Relaxed structures: FeSe

The amount of As in a sheet of FeSe was varied, by putting it in place of one Se atom in cells of 36, 16 and 8 atoms. In each cell the atoms and the in-plane lattice relaxed.

A sheet of FeSe, relaxed in LDA (SIESTA) (doubtful):
4
Lattice="3.5647 0 0 0 3.5647 0 0 0 15.8078" pbc="T T F"
Se 0 1.782 6.473
Fe 0 0 7.904
Fe 1.782 1.782 7.904
Se 1.782 0 9.334

As substituting for Se in a sheet of FeSe, 5.56% As, relaxed in PBE (VASP) (doubtful):
36
Lattice="11.0211 0 0 0 11.0211 0 0 0 15.8078" pbc="T T F"
As 0 1.837 6.48
Se 3.66 1.837 6.52
Se 7.361 1.837 6.52
Se 0 5.497 6.52
Se 3.671 5.508 6.511
Se 7.35 5.508 6.511
Se 0 9.197 6.52
Se 3.671 9.186 6.511
Se 7.35 9.186 6.511
Fe 0 0.009 7.916
Fe 1.828 1.837 7.916
Fe 5.511 1.837 7.901
Fe 9.193 1.837 7.916
Fe 0 3.665 7.916
Fe 3.671 3.675 7.904
Fe 7.35 3.675 7.904
Fe 1.838 5.508 7.904
Fe 5.511 5.509 7.897
Fe 9.183 5.508 7.904
Fe 0 7.347 7.901
Fe 3.672 7.347 7.897
Fe 7.349 7.347 7.897
Fe 1.838 9.187 7.904
Fe 5.511 9.186 7.897
Fe 9.183 9.187 7.904
Fe 3.671 11.02 7.904
Fe 7.35 11.02 7.904
Se 1.835 0.001 9.303
Se 5.511 0 9.289
Se 9.186 0.001 9.303
Se 1.835 3.672 9.303
Se 5.511 3.674 9.289
Se 9.186 3.672 9.303
Se 1.837 7.347 9.289
Se 5.511 7.347 9.283
Se 9.184 7.347 9.289

As substituting for Se in a sheet of FeSe, 5.56% As, relaxed in LDA (SIESTA) (doubtful):
36
Lattice="10.6827 0 0 0 10.6827 0 0 0 15.8078" pbc="T T F"
As 0 1.78 6.447
Se 3.545 1.78 6.477
Se 7.138 1.78 6.477
Se 0 5.325 6.477
Se 3.558 5.338 6.468
Se 7.125 5.338 6.468
Se 0 8.918 6.477
Se 3.558 8.905 6.468
Se 7.125 8.905 6.468
Fe 0 0.014 7.917
Fe 3.556 0 7.904
Fe 7.127 0 7.904
Fe 1.767 1.78 7.917
Fe 5.341 1.78 7.898
Fe 8.916 1.78 7.917
Fe 0 3.547 7.917
Fe 3.556 3.561 7.904
Fe 7.127 3.561 7.904
Fe 1.781 5.337 7.904
Fe 5.341 5.339 7.896
Fe 8.902 5.337 7.904
Fe 0 7.122 7.898
Fe 3.558 7.122 7.896
Fe 7.124 7.122 7.896
Fe 1.781 8.907 7.904
Fe 5.341 8.905 7.896
Fe 8.902 8.907 7.904
Se 1.781 0 9.347
Se 5.341 0.001 9.33
Se 8.902 0 9.347
Se 1.781 3.561 9.347
Se 5.341 3.56 9.33
Se 8.902 3.561 9.347
Se 1.779 7.122 9.33
Se 5.341 7.122 9.323
Se 8.903 7.122 9.33

As substituting for Se in a sheet of FeSe, 12.5% As, relaxed in PBE (VASP) (doubtful):
16
Lattice="7.3276 0 0 0 7.3276 0 0 0 15.8078" pbc="T T F"
As 0 1.832 6.47
Se 3.664 1.832 6.517
Se 0 5.496 6.517
Se 3.664 5.496 6.497
Fe 0 0.007 7.909
Fe 1.825 1.832 7.909
Fe 5.503 1.832 7.909
Fe 0 3.657 7.909
Fe 3.664 3.67 7.902
Fe 1.838 5.496 7.902
Fe 5.49 5.496 7.902
Fe 3.664 7.321 7.902
Se 1.831 0.001 9.304
Se 5.496 0.001 9.304
Se 1.831 3.663 9.304
Se 5.496 3.663 9.304

As substituting for Se in a sheet of FeSe, 12.5% As, relaxed in LDA (SIESTA) (doubtful):
16
Lattice="7.0948 0 0 0 7.0948 0 0 0 15.8078" pbc="T T F"
As 0 1.774 6.432
Se 3.547 1.774 6.472
Se 0 5.321 6.472
Se 3.547 5.321 6.453
Fe 0 0.012 7.908
Fe 1.762 1.774 7.908
Fe 5.333 1.774 7.908
Fe 0 3.536 7.908
Fe 3.547 3.553 7.902
Fe 1.779 5.321 7.902
Fe 5.316 5.321 7.902
Fe 3.547 7.09 7.902
Se 1.774 0 9.348
Se 5.321 0 9.348
Se 1.774 3.548 9.348
Se 5.321 3.548 9.348

As substituting for Se in a sheet of FeSe, 25% As, spin-polarized, relaxed in PBE (VASP) (doubtful):
8
Lattice="-3.6443 3.6443 0 -3.6443 -3.6443 0 0 0 15.8078" pbc="T T F"
As -3.644 -1.822 6.438
Se -3.644 1.822 6.511
Fe -3.644 -3.626 7.907
Fe -5.448 -1.822 7.907
Fe -1.84 -1.822 7.907
Fe -3.644 -0.018 7.907
Se -5.467 0 9.327
Se -1.822 0 9.327

As substituting for Se in a sheet of FeSe, 25% As, spin-polarized, relaxed in LDA (SIESTA) (doubtful):
8
Lattice="-3.5298 3.5298 0 -3.5298 -3.5298 0 0 0 15.8078" pbc="T T F"
As -3.53 -1.765 6.412
Se -3.53 1.765 6.469
Fe -3.53 -3.512 7.906
Fe -5.277 -1.765 7.906
Fe -1.782 -1.765 7.906
Fe -3.53 -0.017 7.906
Se -5.295 0 9.362
Se -1.765 0 9.362
